Relaxed structures: MgCuAs

Films of MgCuAs with (11-20) faces were cut to different thicknesses. Each has the bulk's composition, and bare surfaces. Indices refer to the conventional cell of the ordered crystal (P3m1). The in-plane lattice was held at the bulk's, and all atoms relaxed.

MgCuAs (P3m1), relaxed in PBEsol:
{"group": "P3m1", "cell": {"a": 4.118, "c": 7.395}, "sites": [["As", "1b", "1/3", "2/3", 0.6734], ["As", "1c", "2/3", "1/3", 0.1522], ["Cu", "1a", 0, 0, 0.6498], ["Cu", "1c", "2/3", "1/3", 0.8072], ["Mg", "1a", 0, 0, 0.9992], ["Mg", "1b", "1/3", "2/3", 0.3206]]}

MgCuAs (P3m1), relaxed in r2SCAN+D3(BJ):
{"group": "P3m1", "cell": {"a": 4.115, "c": 7.345}, "sites": [["As", "1b", "1/3", "2/3", 0.6702], ["As", "1c", "2/3", "1/3", 0.1538], ["Cu", "1a", 0, 0, 0.6522], ["Cu", "1c", "2/3", "1/3", 0.807], ["Mg", "1a", 0, 0, 0.0003], ["Mg", "1b", "1/3", "2/3", 0.3188]]}

The (11-20) surface of MgCuAs (P3m1), 4.1 Å film, relaxed in r2SCAN:
12
Lattice="7.4458 0 0 0 7.1743 0 0 0 15.062" pbc="T T F"
As 6.367 5.998 6.347
As 2.407 1.3 6.384
Cu 1.374 5.938 6.585
Cu 2.687 3.564 6.807
Mg 0.058 3.706 6.762
Mg 4.96 1.017 6.943
Mg 4.96 4.604 8.119
Mg 0.058 0.119 8.3
Cu 2.687 7.151 8.255
Cu 1.374 2.35 8.477
As 6.367 2.411 8.715
As 2.407 4.887 8.678

The (11-20) surface of MgCuAs (P3m1), 4.1 Å film, relaxed in PBEsol:
12
Lattice="7.3951 0 0 0 7.1333 0 0 0 15.062" pbc="T T F"
As 6.337 6.004 6.3
As 2.346 1.24 6.409
Cu 1.365 5.913 6.586
Mg 0.057 3.682 6.745
Cu 2.712 3.498 6.787
Mg 4.915 1.064 6.985
Mg 4.915 4.63 8.077
Mg 0.057 0.115 8.317
Cu 2.712 7.064 8.275
Cu 1.365 2.346 8.476
As 2.346 4.807 8.653
As 6.337 2.437 8.762

The (11-20) surface of MgCuAs (P3m1), 4.1 Å film, relaxed in r2SCAN+D3(BJ):
12
Lattice="7.3446 0 0 0 7.1276 0 0 0 15.062" pbc="T T F"
As 6.269 5.94 6.34
As 2.356 1.317 6.355
Cu 1.364 5.898 6.571
Mg 0.053 3.639 6.731
Cu 2.667 3.567 6.822
Mg 4.901 1.021 6.902
Cu 2.667 0.004 8.24
Mg 4.901 4.585 8.16
Mg 0.053 0.075 8.331
Cu 1.364 2.335 8.491
As 6.269 2.377 8.722
As 2.356 4.881 8.707

The (11-20) surface of MgCuAs (P3m1), 6.2 Å film, relaxed in r2SCAN:
18
Lattice="7.4458 0 0 0 7.1743 0 0 0 17.124" pbc="T T F"
As 2.254 1.845 6.194
As 6.307 5.863 6.287
Cu 0.813 0.025 6.365
Mg 3.798 6.766 6.487
Mg 0.36 3.774 6.827
Cu 4.285 2.158 7.288
Cu 2.15 0.807 8.562
As 6.231 2.392 8.562
Cu 2.411 3.176 8.562
Mg 5.143 4.745 8.562
As 2.529 5.503 8.562
Mg 6.905 7.084 8.562
Cu 4.285 2.158 9.836
Mg 0.36 3.774 10.297
Mg 3.798 6.766 10.637
Cu 0.813 0.025 10.759
As 6.307 5.863 10.837
As 2.254 1.845 10.93

The (11-20) surface of MgCuAs (P3m1), 6.2 Å film, relaxed in PBEsol:
18
Lattice="7.3951 0 0 0 7.1333 0 0 0 17.124" pbc="T T F"
As 2.167 1.776 6.215
As 6.284 5.848 6.278
Mg 3.856 6.806 6.468
Cu 1.054 6.823 6.637
Mg 0.339 3.754 6.84
Cu 4.206 2.204 7.279
Cu 2.129 0.949 8.562
As 6.137 2.413 8.562
Cu 2.395 3.272 8.562
Mg 5.042 4.747 8.562
As 2.326 5.569 8.562
Mg 6.748 7.094 8.562
Cu 4.206 2.204 9.845
Mg 0.339 3.754 10.284
Cu 1.054 6.823 10.487
Mg 3.856 6.806 10.656
As 6.284 5.848 10.846
As 2.167 1.776 10.909

The (11-20) surface of MgCuAs (P3m1), 6.2 Å film, relaxed in r2SCAN+D3(BJ):
18
Lattice="7.3446 0 0 0 7.1276 0 0 0 17.124" pbc="T T F"
As 2.243 1.848 6.191
As 6.187 5.822 6.283
Cu 0.78 0.046 6.353
Mg 3.704 6.704 6.47
Mg 0.388 3.787 6.832
Cu 4.278 2.126 7.284
Cu 2.118 0.795 8.562
As 6.21 2.38 8.562
Cu 2.417 3.139 8.562
Mg 5.041 4.692 8.562
As 2.434 5.462 8.562
Mg 6.792 7.012 8.562
Cu 4.278 2.126 9.84
Mg 0.388 3.787 10.292
Mg 3.704 6.704 10.654
Cu 0.78 0.046 10.771
As 6.187 5.822 10.841
As 2.243 1.848 10.933

The (11-20) surface of MgCuAs (P3m1), 8.2 Å film, relaxed in r2SCAN:
24
Lattice="7.4458 0 0 0 7.1743 0 0 0 19.186" pbc="T T F"
As 6.377 5.965 6.294
As 2.192 1.582 6.617
Cu 1.265 6.54 6.649
Mg 4.701 0.745 6.696
Mg 0.437 3.818 6.802
As 2.422 4.936 8.285
Mg 5.085 4.901 8.332
Mg 7.178 0.015 8.531
As 6.126 2.419 8.457
Cu 3.624 2.529 8.495
Cu 2.523 0.158 8.713
Cu 1.221 2.265 8.861
Cu 1.221 5.852 10.325
Cu 2.523 3.745 10.473
Mg 7.178 3.602 10.655
As 6.126 6.007 10.729
Cu 3.624 6.116 10.691
As 2.422 1.349 10.901
Mg 5.085 1.314 10.854
Mg 0.437 0.231 12.384
Cu 1.265 2.952 12.537
Mg 4.701 4.332 12.49
As 2.192 5.169 12.569
As 6.377 2.377 12.892

The (11-20) surface of MgCuAs (P3m1), 8.2 Å film, relaxed in PBEsol:
24
Lattice="7.3951 0 0 0 7.1333 0 0 0 19.186" pbc="T T F"
As 6.343 5.938 6.279
Mg 4.651 0.718 6.739
As 2.152 1.569 6.65
Cu 1.275 6.461 6.665
Mg 0.395 3.778 6.777
As 2.378 4.879 8.286
As 6.088 2.419 8.439
Mg 5.047 4.911 8.364
Mg 7.152 0.025 8.536
Cu 3.614 2.541 8.503
Cu 2.548 0.158 8.698
Cu 1.217 2.269 8.875
Cu 1.217 5.836 10.311
Cu 2.548 3.725 10.488
Mg 7.152 3.591 10.65
As 6.088 5.986 10.747
Cu 3.614 6.108 10.683
Mg 5.047 1.344 10.822
As 2.378 1.312 10.9
Mg 0.395 0.212 12.409
Mg 4.651 4.284 12.447
Cu 1.275 2.895 12.521
As 2.152 5.136 12.536
As 6.343 2.371 12.907

The (11-20) surface of MgCuAs (P3m1), 8.2 Å film, relaxed in r2SCAN+D3(BJ):
24
Lattice="7.3446 0 0 0 7.1276 0 0 0 19.186" pbc="T T F"
As 6.276 5.917 6.285
As 2.153 1.576 6.607
Cu 1.265 6.478 6.637
Mg 4.641 0.752 6.682
Mg 0.42 3.777 6.781
As 2.372 4.893 8.291
Mg 5.014 4.881 8.344
Mg 7.091 0.012 8.517
As 6.045 2.406 8.465
Cu 3.58 2.526 8.489
Cu 2.509 0.16 8.702
Cu 1.198 2.263 8.865
Cu 1.198 5.826 10.321
Cu 2.509 3.723 10.484
Mg 7.091 3.575 10.669
As 6.045 5.969 10.721
Cu 3.58 6.089 10.697
Mg 5.014 1.317 10.842
As 2.372 1.329 10.895
Mg 0.42 0.213 12.405
Cu 1.265 2.914 12.549
Mg 4.641 4.316 12.504
As 2.153 5.14 12.579
As 6.276 2.353 12.901
